Relaxed structures: MgFeF4

Films of MgFeF4 were cut with (010) or (100) faces. Each has the bulk's composition, and bare surfaces. Indices refer to the conventional cell of the ordered crystal (Cmmm). On the tetragonal axes of the simpler crystal in which Mg and Fe aren't told apart, (010) is of the type {110} and (100) is of the type {110}. The in-plane lattice was held at the bulk's, and all atoms relaxed.

The (010) surface of MgFeF4 (Cmmm), 10.2 Å film, spin-polarized, relaxed in PBEsol (Quantum ESPRESSO):
18
Lattice="3.0184 0 0 0 6.6728 0 0 0 22.6639" pbc="T T F"
F 0 0 6.543
F 1.509 2.105 7.745
F 1.509 4.568 7.745
Fe 1.509 0 7.823
Mg 0 3.336 7.988
F 0 0 9.312
F 0 3.336 9.892
Mg 0 0 11.332
F 1.509 1.296 11.332
Fe 1.509 3.336 11.332
F 1.509 5.377 11.332
F 0 3.336 12.772
F 0 0 13.352
Mg 0 3.336 14.676
Fe 1.509 0 14.84
F 1.509 2.105 14.919
F 1.509 4.568 14.919
F 0 0 16.121
